Relaxed structures: CuGaW2O8

Shear strain was applied to CuGaW2O8 between [001] and [010]. The strain is the decrease of the right angle between them, in hundredths of a radian. Indices refer to the conventional cell of the ordered crystal (P2). Only the atoms relaxed in the strained cells.

CuGaW2O8 (P2), relaxed in PBEsol (VASP):
{"group": "P2", "cell": {"a": 4.602, "b": 5.636, "c": 4.938, "beta": 90.72}, "sites": [["Cu", "1d", 0.5, 0.6708, 0.5], ["Ga", "1c", 0.5, 0.3395, 0], ["O", "2e", 0.21, 0.8939, 0.6801], ["O", "2e", 0.2336, 0.1167, 0.1765], ["O", "2e", 0.2607, 0.3711, 0.666], ["O", "2e", 0.2637, 0.6156, 0.1443], ["W", "1a", 0, 0.8224, 0], ["W", "1b", 0, 0.1726, 0.5]]}

CuGaW2O8 (P2), +0.75% shear strain between [001] and [010], relaxed in PBEsol (VASP):
12
Lattice="-0.0575 -0.0002 -4.6012 0.0211 5.6359 0 4.9383 0.0185 0" pbc="T T T"
W -0.035 4.635 -4.596
O 1.557 5.042 -3.636
O 4.025 0.674 -3.528
O 1.611 2.094 -3.401
O 4.198 3.488 -3.387
Ga 4.915 1.932 -2.301
Cu 2.452 3.791 -2.298
O 3.278 2.106 -1.199
O 0.712 3.47 -1.212
O 0.86 0.66 -1.076
O 3.369 5.051 -0.967
W 2.471 0.982 -0.006

CuGaW2O8 (P2), +1.5% shear strain between [001] and [010], relaxed in PBEsol (VASP):
12
Lattice="-0.0575 -0.0004 -4.6012 0.0423 5.6359 0 4.9383 0.037 0" pbc="T T T"
W -0.014 4.634 -4.59
O 1.579 5.047 -3.637
O 4.027 0.69 -3.529
O 1.615 2.097 -3.401
O 4.211 3.506 -3.385
Ga 4.921 1.95 -2.303
Cu 2.464 3.8 -2.295
O 3.282 2.122 -1.199
O 0.726 3.47 -1.211
O 0.862 0.662 -1.078
O 3.391 5.065 -0.968
W 2.473 0.992 -0.012

CuGaW2O8 (P2), +2.25% shear strain between [001] and [010], relaxed in PBEsol (VASP):
12
Lattice="-0.0575 -0.0006 -4.6012 0.0634 5.6359 0 4.9383 0.0556 0" pbc="T T T"
W 0.008 4.634 -4.584
O 1.602 5.052 -3.638
O 4.029 0.706 -3.53
O 1.619 2.1 -3.4
O 4.225 3.524 -3.384
Ga 4.926 1.968 -2.304
Cu 2.476 3.809 -2.293
O 3.286 2.137 -1.198
O 0.74 3.47 -1.209
O 0.865 0.664 -1.079
O 3.414 5.079 -0.969
W 2.475 1.001 -0.017
